Relaxed structures: HfTiSiGe

In HfTiSiGe, every Ti atom was replaced by Zr, Nb, Ta or W. Each began in the structure of HfTiSiGe, and the atoms and the lattice relaxed within its symmetry.

HfTiSiGe (P21/m), relaxed in optB88-vdW (SIESTA):
{"group": "P2_1/m", "cell": {"a": 5.223, "b": 3.732, "c": 7.401, "beta": 110.45}, "sites": [["Ge", "2e", 0.1938, 0.75, 0.5376], ["Hf", "2e", 0.293, 0.25, 0.8263], ["Si", "2e", 0.1622, 0.75, 0.0445], ["Ti", "2e", 0.2743, 0.25, 0.3097]]}

HfZrSiGe (P21/m), relaxed in PBEsol (GPAW):
{"group": "P2_1/m", "cell": {"a": 5.299, "b": 3.767, "c": 7.49, "beta": 110.48}, "sites": [["Ge", "2e", 0.1755, 0.75, 0.5458], ["Hf", "2e", 0.2953, 0.25, 0.8307], ["Si", "2e", 0.1578, 0.75, 0.0391], ["Zr", "2e", 0.2838, 0.25, 0.315]]}

HfZrSiGe (P21/m), relaxed in optB88-vdW (SIESTA):
{"group": "P2_1/m", "cell": {"a": 5.363, "b": 3.808, "c": 7.617, "beta": 110.44}, "sites": [["Ge", "2e", 0.1816, 0.75, 0.5498], ["Hf", "2e", 0.2961, 0.25, 0.8324], ["Si", "2e", 0.1621, 0.75, 0.0402], ["Zr", "2e", 0.2803, 0.25, 0.3142]]}

HfNbSiGe (P21/m), relaxed in PBEsol (GPAW):
{"group": "P2_1/m", "cell": {"a": 5.158, "b": 3.725, "c": 7.314, "beta": 109.97}, "sites": [["Ge", "2e", 0.1871, 0.75, 0.54], ["Hf", "2e", 0.297, 0.25, 0.8293], ["Nb", "2e", 0.2703, 0.25, 0.3049], ["Si", "2e", 0.1565, 0.75, 0.041]]}

HfNbSiGe (P21/m), relaxed in optB88-vdW (SIESTA):
{"group": "P2_1/m", "cell": {"a": 5.225, "b": 3.761, "c": 7.461, "beta": 109.95}, "sites": [["Ge", "2e", 0.194, 0.75, 0.5427], ["Hf", "2e", 0.297, 0.25, 0.8303], ["Nb", "2e", 0.2654, 0.25, 0.3025], ["Si", "2e", 0.1604, 0.75, 0.0416]]}

HfTaSiGe (P21/m), relaxed in PBEsol (GPAW):
{"group": "P2_1/m", "cell": {"a": 5.142, "b": 3.745, "c": 7.264, "beta": 109.63}, "sites": [["Ge", "2e", 0.1881, 0.75, 0.5408], ["Hf", "2e", 0.2985, 0.25, 0.8288], ["Si", "2e", 0.156, 0.75, 0.0401], ["Ta", "2e", 0.2696, 0.25, 0.3041]]}

HfTaSiGe (P21/m), relaxed in optB88-vdW (SIESTA):
{"group": "P2_1/m", "cell": {"a": 5.207, "b": 3.773, "c": 7.398, "beta": 109.46}, "sites": [["Ge", "2e", 0.1975, 0.75, 0.5428], ["Hf", "2e", 0.2994, 0.25, 0.8294], ["Si", "2e", 0.1597, 0.75, 0.0407], ["Ta", "2e", 0.2628, 0.25, 0.3009]]}

HfWSiGe (P21/m), relaxed in PBEsol (GPAW):
{"group": "P2_1/m", "cell": {"a": 4.97, "b": 4.155, "c": 6.534, "beta": 108.23}, "sites": [["Ge", "2e", 0.1946, 0.75, 0.5291], ["Hf", "2e", 0.2958, 0.25, 0.8183], ["Si", "2e", 0.152, 0.75, 0.0522], ["W", "2e", 0.2539, 0.25, 0.3022]]}

HfWSiGe (P21/m), relaxed in optB88-vdW (SIESTA):
{"group": "P2_1/m", "cell": {"a": 5.016, "b": 4.214, "c": 6.667, "beta": 108.28}, "sites": [["Ge", "2e", 0.2016, 0.75, 0.5327], ["Hf", "2e", 0.2913, 0.25, 0.8171], ["Si", "2e", 0.1563, 0.75, 0.0524], ["W", "2e", 0.2474, 0.25, 0.298]]}

HfWSiGe (P21/m), held on the lattice of HfTiSiGe, relaxed in r2SCAN (VASP):
{"group": "P2_1/m", "cell": {"a": 5.179, "b": 3.694, "c": 7.338, "beta": 110.42}, "sites": [["Ge", "2e", 0.2178, 0.75, 0.5389], ["Hf", "2e", 0.3044, 0.25, 0.8258], ["Si", "2e", 0.158, 0.75, 0.0376], ["W", "2e", 0.2321, 0.25, 0.2865]]}

HfWSiGe (P21/m), held on the lattice of HfTiSiGe, relaxed in PBEsol (GPAW):
{"group": "P2_1/m", "cell": {"a": 5.164, "b": 3.685, "c": 7.285, "beta": 110.38}, "sites": [["Ge", "2e", 0.2137, 0.75, 0.5371], ["Hf", "2e", 0.3032, 0.25, 0.8252], ["Si", "2e", 0.1583, 0.75, 0.0383], ["W", "2e", 0.2395, 0.25, 0.2887]]}

HfWSiGe (P21/m), held on the lattice of HfTiSiGe, relaxed in optB88-vdW (SIESTA):
{"group": "P2_1/m", "cell": {"a": 5.223, "b": 3.732, "c": 7.402, "beta": 110.45}, "sites": [["Ge", "2e", 0.2262, 0.75, 0.5399], ["Hf", "2e", 0.3047, 0.25, 0.8241], ["Si", "2e", 0.1627, 0.75, 0.0371], ["W", "2e", 0.2279, 0.25, 0.2859]]}
